Relaxed structures: PtPdNi2Si2

In PtPdNi2Si2, one Ni atom in 8 was replaced by Al, Co or Cu. All runs used one cell of 24 atoms, in which the atoms and the lattice relaxed.

PtPdNi2Si2 (P4mm), relaxed in r2SCAN+rVV10:
{"group": "P4mm", "cell": {"a": 3.532, "c": 6.005}, "sites": [["Ni", "2c", 0, 0.5, 0.9997], ["Pd", "1a", 0, 0, 0.3643], ["Pt", "1b", 0.5, 0.5, 0.6363], ["Si", "1a", 0, 0, 0.7559], ["Si", "1b", 0.5, 0.5, 0.2419]]}

PtPdNi2Si2 (P4mm), relaxed in HISS:
{"group": "P4mm", "cell": {"a": 3.517, "c": 5.968}, "sites": [["Ni", "2c", 0, 0.5, 0.9994], ["Pd", "1b", 0.5, 0.5, 0.3663], ["Pt", "1a", 0, 0, 0.635], ["Si", "1a", 0, 0, 0.2395], ["Si", "1b", 0.5, 0.5, 0.7583]]}

Al substituting for Ni in PtPdNi2Si2 (P4mm), 1 in 8, relaxed in r2SCAN:
{"group": "Imm2", "cell": {"a": 7.1, "b": 7.155, "c": 12.165}, "sites": [["Al", "2a", 0, 0, 0.2464], ["Ni", "2a", 0, 0, 0.749], ["Ni", "2b", 0, 0.5, 0.2509], ["Ni", "2b", 0, 0.5, 0.7566], ["Ni", "8e", 0.2441, 0.2433, 0.2495], ["Pd", "4c", 0.2343, 0, 0.9296], ["Pd", "4c", 0.2452, 0, 0.4301], ["Pt", "4d", 0, 0.2392, 0.5699], ["Pt", "4d", 0, 0.2475, 0.0701], ["Si", "4c", 0.2206, 0.5, 0.6195], ["Si", "4c", 0.2441, 0.5, 0.1279], ["Si", "4d", 0, 0.2509, 0.8715], ["Si", "4d", 0, 0.2699, 0.379]]}

Al substituting for Ni in PtPdNi2Si2 (P4mm), 1 in 8, relaxed in PBEsol:
{"group": "Imm2", "cell": {"a": 7.064, "b": 7.119, "c": 12.166}, "sites": [["Al", "2b", 0, 0.5, 0.2475], ["Ni", "2a", 0, 0, 0.2508], ["Ni", "2a", 0, 0, 0.7558], ["Ni", "2b", 0, 0.5, 0.7491], ["Ni", "8e", 0.2437, 0.257, 0.2495], ["Pd", "4c", 0.2329, 0.5, 0.9291], ["Pd", "4c", 0.2455, 0.5, 0.43], ["Pt", "4d", 0, 0.2534, 0.07], ["Pt", "4d", 0, 0.2625, 0.5703], ["Si", "4c", 0.2212, 0, 0.6186], ["Si", "4c", 0.2438, 0, 0.1276], ["Si", "4d", 0, 0.2286, 0.3799], ["Si", "4d", 0, 0.2479, 0.8717]]}

Al substituting for Ni in PtPdNi2Si2 (P4mm), 1 in 8, relaxed in r2SCAN+rVV10:
{"group": "Imm2", "cell": {"a": 7.077, "b": 7.128, "c": 12.146}, "sites": [["Al", "2b", 0, 0.5, 0.7468], ["Ni", "2a", 0, 0, 0.2561], ["Ni", "2a", 0, 0, 0.7508], ["Ni", "2b", 0, 0.5, 0.249], ["Ni", "8e", 0.244, 0.2567, 0.7496], ["Pd", "4c", 0.2341, 0.5, 0.4294], ["Pd", "4c", 0.2457, 0.5, 0.9301], ["Pt", "4d", 0, 0.2531, 0.5701], ["Pt", "4d", 0, 0.2614, 0.07], ["Si", "4c", 0.2211, 0, 0.1193], ["Si", "4c", 0.2441, 0, 0.6279], ["Si", "4d", 0, 0.23, 0.8792], ["Si", "4d", 0, 0.2487, 0.3714]]}

Al substituting for Ni in PtPdNi2Si2 (P4mm), 1 in 8, relaxed in HSE06:
{"group": "Imm2", "cell": {"a": 7.016, "b": 7.14, "c": 12.233}, "sites": [["Al", "2b", 0, 0.5, 0.7475], ["Ni", "2a", 0, 0, 0.2573], ["Ni", "2a", 0, 0, 0.7515], ["Ni", "2b", 0, 0.5, 0.25], ["Ni", "8e", 0.2433, 0.2577, 0.7483], ["Pd", "4c", 0.2364, 0.5, 0.4321], ["Pd", "4c", 0.247, 0.5, 0.9323], ["Pt", "4d", 0, 0.2509, 0.5679], ["Pt", "4d", 0, 0.2611, 0.0682], ["Si", "4c", 0.2199, 0, 0.12], ["Si", "4c", 0.2442, 0, 0.6287], ["Si", "4d", 0, 0.2295, 0.8785], ["Si", "4d", 0, 0.2495, 0.3705]]}

Co substituting for Ni in PtPdNi2Si2 (P4mm), 1 in 8, relaxed in r2SCAN:
{"group": "Imm2", "cell": {"a": 7.068, "b": 7.074, "c": 12.071}, "sites": [["Co", "2a", 0, 0, 0.7492], ["Ni", "2a", 0, 0, 0.25], ["Ni", "2b", 0, 0.5, 0.2495], ["Ni", "2b", 0, 0.5, 0.7504], ["Ni", "8e", 0.2482, 0.2481, 0.2499], ["Pd", "4c", 0.2462, 0.5, 0.4322], ["Pd", "4c", 0.2485, 0.5, 0.933], ["Pt", "4d", 0, 0.2513, 0.0673], ["Pt", "4d", 0, 0.2533, 0.568], ["Si", "4c", 0.246, 0, 0.6296], ["Si", "4c", 0.2485, 0, 0.1277], ["Si", "4d", 0, 0.2451, 0.8695], ["Si", "4d", 0, 0.2487, 0.3712]]}

Co substituting for Ni in PtPdNi2Si2 (P4mm), 1 in 8, relaxed in PBEsol:
{"group": "Imm2", "cell": {"a": 7.035, "b": 7.04, "c": 12.067}, "sites": [["Co", "2b", 0, 0.5, 0.7493], ["Ni", "2a", 0, 0, 0.2497], ["Ni", "2a", 0, 0, 0.7504], ["Ni", "2b", 0, 0.5, 0.25], ["Ni", "8e", 0.2482, 0.2519, 0.2499], ["Pd", "4c", 0.2465, 0, 0.4321], ["Pd", "4c", 0.2483, 0, 0.9328], ["Pt", "4d", 0, 0.2468, 0.5681], ["Pt", "4d", 0, 0.2483, 0.0674], ["Si", "4c", 0.246, 0.5, 0.6291], ["Si", "4c", 0.2484, 0.5, 0.1272], ["Si", "4d", 0, 0.2514, 0.3717], ["Si", "4d", 0, 0.2549, 0.8699]]}

Co substituting for Ni in PtPdNi2Si2 (P4mm), 1 in 8, relaxed in r2SCAN+rVV10:
{"group": "Imm2", "cell": {"a": 7.044, "b": 7.051, "c": 12.048}, "sites": [["Co", "2a", 0, 0, 0.2492], ["Ni", "2a", 0, 0, 0.75], ["Ni", "2b", 0, 0.5, 0.2504], ["Ni", "2b", 0, 0.5, 0.7496], ["Ni", "8e", 0.2482, 0.2481, 0.7499], ["Pd", "4c", 0.2463, 0.5, 0.9321], ["Pd", "4c", 0.2484, 0.5, 0.4329], ["Pt", "4d", 0, 0.2514, 0.5674], ["Pt", "4d", 0, 0.2532, 0.0681], ["Si", "4c", 0.2461, 0, 0.1295], ["Si", "4c", 0.2485, 0, 0.6276], ["Si", "4d", 0, 0.2452, 0.3696], ["Si", "4d", 0, 0.2487, 0.8713]]}

Co substituting for Ni in PtPdNi2Si2 (P4mm), 1 in 8, relaxed in HSE06:
{"group": "Imm2", "cell": {"a": 7.037, "b": 7.045, "c": 12.052}, "sites": [["Co", "2a", 0, 0, 0.2491], ["Ni", "2a", 0, 0, 0.7499], ["Ni", "2b", 0, 0.5, 0.2506], ["Ni", "2b", 0, 0.5, 0.7492], ["Ni", "8e", 0.2481, 0.248, 0.7498], ["Pd", "4c", 0.2462, 0.5, 0.933], ["Pd", "4c", 0.2488, 0.5, 0.4339], ["Pt", "4d", 0, 0.2515, 0.5667], ["Pt", "4d", 0, 0.2537, 0.0675], ["Si", "4c", 0.245, 0, 0.1305], ["Si", "4c", 0.2484, 0, 0.6284], ["Si", "4d", 0, 0.2441, 0.3685], ["Si", "4d", 0, 0.2488, 0.8705]]}

Cu substituting for Ni in PtPdNi2Si2 (P4mm), 1 in 8, relaxed in r2SCAN:
{"group": "Imm2", "cell": {"a": 7.096, "b": 7.105, "c": 12.075}, "sites": [["Cu", "2b", 0, 0.5, 0.2506], ["Ni", "2a", 0, 0, 0.249], ["Ni", "2a", 0, 0, 0.7513], ["Ni", "2b", 0, 0.5, 0.7497], ["Ni", "8e", 0.2479, 0.252, 0.2498], ["Pd", "4c", 0.2462, 0.5, 0.9311], ["Pd", "4c", 0.2463, 0.5, 0.4319], ["Pt", "4d", 0, 0.2523, 0.5691], ["Pt", "4d", 0, 0.2523, 0.0681], ["Si", "4c", 0.2419, 0, 0.6251], ["Si", "4c", 0.2482, 0, 0.1279], ["Si", "4d", 0, 0.2411, 0.3739], ["Si", "4d", 0, 0.2488, 0.871]]}

Cu substituting for Ni in PtPdNi2Si2 (P4mm), 1 in 8, relaxed in PBEsol:
{"group": "Imm2", "cell": {"a": 7.058, "b": 7.07, "c": 12.074}, "sites": [["Cu", "2a", 0, 0, 0.2509], ["Ni", "2a", 0, 0, 0.7498], ["Ni", "2b", 0, 0.5, 0.2491], ["Ni", "2b", 0, 0.5, 0.7511], ["Ni", "8e", 0.2478, 0.2479, 0.2498], ["Pd", "4c", 0.2459, 0, 0.9309], ["Pd", "4c", 0.2464, 0, 0.4317], ["Pt", "4d", 0, 0.2474, 0.5692], ["Pt", "4d", 0, 0.2476, 0.0682], ["Si", "4c", 0.2424, 0.5, 0.6247], ["Si", "4c", 0.2483, 0.5, 0.1274], ["Si", "4d", 0, 0.2515, 0.8714], ["Si", "4d", 0, 0.2589, 0.3744]]}

Cu substituting for Ni in PtPdNi2Si2 (P4mm), 1 in 8, relaxed in r2SCAN+rVV10:
{"group": "Imm2", "cell": {"a": 7.071, "b": 7.081, "c": 12.053}, "sites": [["Cu", "2b", 0, 0.5, 0.7507], ["Ni", "2a", 0, 0, 0.2512], ["Ni", "2a", 0, 0, 0.7491], ["Ni", "2b", 0, 0.5, 0.2497], ["Ni", "8e", 0.2479, 0.2521, 0.7498], ["Pd", "4c", 0.2462, 0.5, 0.431], ["Pd", "4c", 0.2463, 0.5, 0.9318], ["Pt", "4d", 0, 0.2524, 0.5682], ["Pt", "4d", 0, 0.2524, 0.0692], ["Si", "4c", 0.2421, 0, 0.125], ["Si", "4c", 0.2482, 0, 0.6278], ["Si", "4d", 0, 0.2412, 0.874], ["Si", "4d", 0, 0.2487, 0.3711]]}

Cu substituting for Ni in PtPdNi2Si2 (P4mm), 1 in 8, relaxed in HSE06:
{"group": "Imm2", "cell": {"a": 7.072, "b": 7.083, "c": 12.06}, "sites": [["Cu", "2a", 0, 0, 0.2505], ["Ni", "2a", 0, 0, 0.7496], ["Ni", "2b", 0, 0.5, 0.2485], ["Ni", "2b", 0, 0.5, 0.7514], ["Ni", "8e", 0.2477, 0.2479, 0.2496], ["Pd", "4c", 0.2465, 0, 0.4328], ["Pd", "4c", 0.2466, 0, 0.932], ["Pt", "4d", 0, 0.2477, 0.5687], ["Pt", "4d", 0, 0.2479, 0.0675], ["Si", "4c", 0.2408, 0.5, 0.6254], ["Si", "4c", 0.2483, 0.5, 0.1283], ["Si", "4d", 0, 0.2513, 0.8704], ["Si", "4d", 0, 0.2603, 0.3737]]}

Cu substituting for Ni in PtPdNi2Si2 (P4mm), 1 in 8, relaxed in HISS:
{"group": "Imm2", "cell": {"a": 7.04, "b": 7.056, "c": 11.991}, "sites": [["Cu", "2b", 0, 0.5, 0.2504], ["Ni", "2a", 0, 0, 0.2485], ["Ni", "2a", 0, 0, 0.7514], ["Ni", "2b", 0, 0.5, 0.7496], ["Ni", "8e", 0.2476, 0.2522, 0.2495], ["Pd", "4c", 0.2466, 0.5, 0.4329], ["Pd", "4c", 0.2468, 0.5, 0.9321], ["Pt", "4d", 0, 0.2521, 0.0674], ["Pt", "4d", 0, 0.2523, 0.5687], ["Si", "4c", 0.2405, 0, 0.6258], ["Si", "4c", 0.2483, 0, 0.1289], ["Si", "4d", 0, 0.2394, 0.3733], ["Si", "4d", 0, 0.2487, 0.8699]]}
